Relaxed structures: Sb2SeTe2

A uniaxial stress strained Sb2SeTe2 along [11-20]. Positive strain is tensile. The atoms and the rest of the lattice relaxed, so that the only stress is the imposed one.

Sb2SeTe2 (R-3m), -1.5% uniaxial strain along [11-20], relaxed in PBE+D3(BJ) (VASP):
{"group": "C2/m", "cell": {"a": 7.281, "b": 4.125, "c": 10.146, "beta": 104.38}, "sites": [["Sb", "4i", 0.1063, 0, 0.3193], ["Se", "2d", 0, 0.5, 0.5], ["Te", "4i", 0.213, 0.5, 0.1402]]}

Sb2SeTe2 (R-3m), +1.5% uniaxial strain along [11-20], relaxed in PBE+D3(BJ) (VASP):
{"group": "C2/m", "cell": {"a": 7.227, "b": 4.251, "c": 9.98, "beta": 103.41}, "sites": [["Sb", "4i", 0.1068, 0, 0.3192], ["Se", "2d", 0, 0.5, 0.5], ["Te", "4i", 0.2139, 0.5, 0.1399]]}

Sb2SeTe2 (R-3m), +3% uniaxial strain along [11-20], relaxed in PBE+D3(BJ) (VASP):
{"group": "C2/m", "cell": {"a": 7.2, "b": 4.314, "c": 9.897, "beta": 102.9}, "sites": [["Sb", "4i", 0.1072, 0, 0.3192], ["Se", "2d", 0, 0.5, 0.5], ["Te", "4i", 0.2144, 0.5, 0.1398]]}

Sb2SeTe2 (R-3m), +3% uniaxial strain along [11-20], other dimensions held, relaxed in PBE+D3(BJ) (VASP):
{"group": "C2/m", "cell": {"a": 7.254, "b": 4.314, "c": 10.063, "beta": 103.9}, "sites": [["Sb", "4i", 0.1052, 0, 0.3207], ["Se", "2d", 0, 0.5, 0.5], ["Te", "4i", 0.2102, 0.5, 0.1435]]}
